Crystal record: Pb5SnS3Te3 (P3m1)

Pb5SnS3Te3 was modelled from Pb5CdS3Te3 (P3m1; itself made from PbTe by substitution) by replacing Cd by Sn.

Method
VASP relaxed the cell in r2SCAN, with PBE PAW potentials (S, Sn_d, Te, Pb_d), a 450 eV cutoff, Gaussian smearing of 0.02 eV. That geometry also served for G0W0@r2SCAN (VASP).

Computing times, on virtual CPUs of a shared Intel Xeon server
Method | k-points | One run
r2SCAN (VASP) | 6×6×1 | 3.9 min on 2 CPUs
r2SCANh (VASP) | 4×4×1 | 1.8 min on 16 CPUs
HSE06 (VASP) | 4×4×1 | 2.2 min on 16 CPUs
G0W0@r2SCAN (VASP) | 4×4×1 | 42 min on 16 CPUs
One run is the wall time to compute the 12-atom cell from scratch, at fixed geometry with those k-points, plus any analysis of its bands, orbitals and charges, which differs between methods.

The G0W0@r2SCAN gap is rough, as its basis and k-mesh aren't fully converged. Spin-orbit coupling is left out of the properties listed below, though the crystal holds Pb and Te. The formation energy's elemental references include the S8 molecule. Optical values are for the mean permittivity over polarisations, from direct transitions, broadened by 0.1 eV or more, and lack excitons, local fields and phonons. They have a k-mesh of their own (8×8×2), which can leave them a few per cent off. For G0W0@r2SCAN they come from the transitions of r2SCAN, all moved by the difference between the direct gaps, which can jump by a few tenths of an eV where that gap changes its k-point or its bands. The onset of absorption is not the band gap. In tests on known crystals, it was typically 23% too low in PBEsol and 8% too low in r2SCAN.

Structure
data_Pb5SnS3Te3
_symmetry_space_group_name_H-M 'P3m1'
_symmetry_Int_Tables_number 156
_cell_length_a 4.403
_cell_length_b 4.403
_cell_length_c 21.551
_cell_angle_alpha 90
_cell_angle_beta 90
_cell_angle_gamma 120
loop_
_atom_site_label
_atom_site_fract_x
_atom_site_fract_y
_atom_site_fract_z
S1 0.3333 0.6667 0.1836
S2 0.6667 0.3333 0.3364
S3 0 0 0.4892
Sn1 0.6667 0.3333 0.5581
Te1 0 0 0.0155
Te2 0.3333 0.6667 0.6462
Te3 0.6667 0.3333 0.8312
Pb1 0.6667 0.3333 0.1077
Pb2 0 0 0.2593
Pb3 0.3333 0.6667 0.4115
Pb4 0 0 0.7383
Pb5 0.3333 0.6667 0.923

Properties
Property | Method and value
Band gap (eV) | r2SCAN gives 0.64, G0W0@r2SCAN gives 0.82
Formation energy (eV/atom) | r2SCAN gives −0.524
Volume per atom (Å³) | r2SCAN gives 30.15
Onset of strong absorption (10 per μm), in eV | r2SCAN gives 1.48, G0W0@r2SCAN gives 1.62

In r2SCAN the gap is direct; the valence edge is mainly Te p and Pb s. WC in the program GPAW disagrees on the band gap, giving 0.23 eV. PBEsol in the program VASP disagrees on the band gap, giving 0.28 eV.

Stability
At 0 K, the machine-learned potential SevenNet-l3i5 finds it unstable, with imaginary vibration at the zone centre (down to 40i cm⁻¹).